Cubic TiFeNiZn from first principles

TiFeNiZn was built from TiFeNiAl (F-43m) by replacing Al by Zn.

How was it computed?
VASP relaxed the cell in PBEsol, with PBE PAW potentials (Ti_sv, Fe, Ni, Zn), a 450 eV cutoff, Gaussian smearing of 0.1 eV. A copy was also relaxed with the machine-learned potential PET-OMat-S, r2SCAN (VASP) and mBEEF (VASP).

Computing times, on virtual CPUs of a shared Intel Xeon server
Method | k-points | One run
PBEsol (VASP) | 10×10×10 | 27 s on 1 CPU
r2SCAN (VASP) | 10×10×10 | 1.7 min on 1 CPU
mBEEF (VASP) | 10×10×10 | 3.7 min on 1 CPU
HSE06 (VASP) | 8×8×8 | 4.2 min on 12 CPUs
RPA@PBEsol (VASP) | n/a | 55 min on 8 CPUs
PET-OMat-S | n/a | under 1 s on 1 CPU
One run is the wall time to compute the 4-atom cell from scratch, at fixed geometry with those k-points, plus any analysis of its bands, orbitals and charges, which differs between methods. HSE06 (VASP) takes its exact exchange from every second k-point along each axis. The RPA's time for a cell covers about twenty starts of its program, on the primitive cell and several k-meshes, which count as one run.

The properties listed below are for a state with no moment on Fe or Ni. mBEEF is a meta-GGA that was fitted to molecules, solids and adsorption together. The density of states is a broadened average over interpolated bands, and can be 20% or more from the value at the Fermi level itself.

Where are the atoms?
The crystal is cubic (F-43m). Its primitive cell in JSON:
{"lattice_angstrom": [[0.0, 2.8761, 2.8761], [2.8761, 0.0, 2.8761], [2.8761, 2.8761, 0.0]], "species": ["Zn", "Ti", "Fe", "Ni"], "fractional": [[0.5, 0.5, 0.5], [0.0, 0.0, 0.0], [0.75, 0.75, 0.75], [0.25, 0.25, 0.25]]}

What does the calculation predict?
Property | PBEsol | PET-OMat-S | r2SCAN | mBEEF
Formation energy (eV/atom) | −0.307 | −0.269 | −0.185 | −0.282
Volume per atom (Å³) | 11.90 | 12.42 | 12.10 | 11.95
Bulk modulus (GPa) | 193 | 164 | n/a | n/a
Density of states at E_F (states/eV per atom) | 0.31 | n/a | 0.26 | 0.23
Shear modulus (GPa) | 86 | 76 | n/a | n/a
Debye temperature from elasticity (K) | 479 | 453 | n/a | n/a
Highest phonon at Γ (cm⁻¹) | 268 | 253 | n/a | n/a

It has no band gap in PBEsol, and the states at the Fermi level are mainly Fe d and Ni d.

What is known of its stability?
At 0 K, PBEsol finds no imaginary vibration at the zone centre. The RPA's numerical error is about 5 meV per atom in a crystal with a clear gap and 15 in one without (40 in a magnetic metal), or at times three times that, so it doesn't resolve smaller differences. Its formation energies count from magnetic elements whose own energies can be 0.1 to 0.2 eV per atom off. In RPA@PBEsol (VASP), at the PBEsol geometry and so with some strain energy, this crystal's formation energy from the elements is −0.249 eV/atom.